Relaxed structures: AlPO4

In AlPO4, every Al atom was replaced by B, Sc or Ga. Each began in the structure of AlPO4, and the atoms and the lattice relaxed within its symmetry.

ScPO4 (I-4), held on the lattice of AlPO4, relaxed in PBEsol (VASP):
{"group": "I-4", "cell": {"a": 5.052, "c": 7.418}, "sites": [["O", "8g", 0.1513, 0.2977, 0.8662], ["P", "2d", 0, 0.5, 0.75], ["Sc", "2a", 0, 0, 0]]}
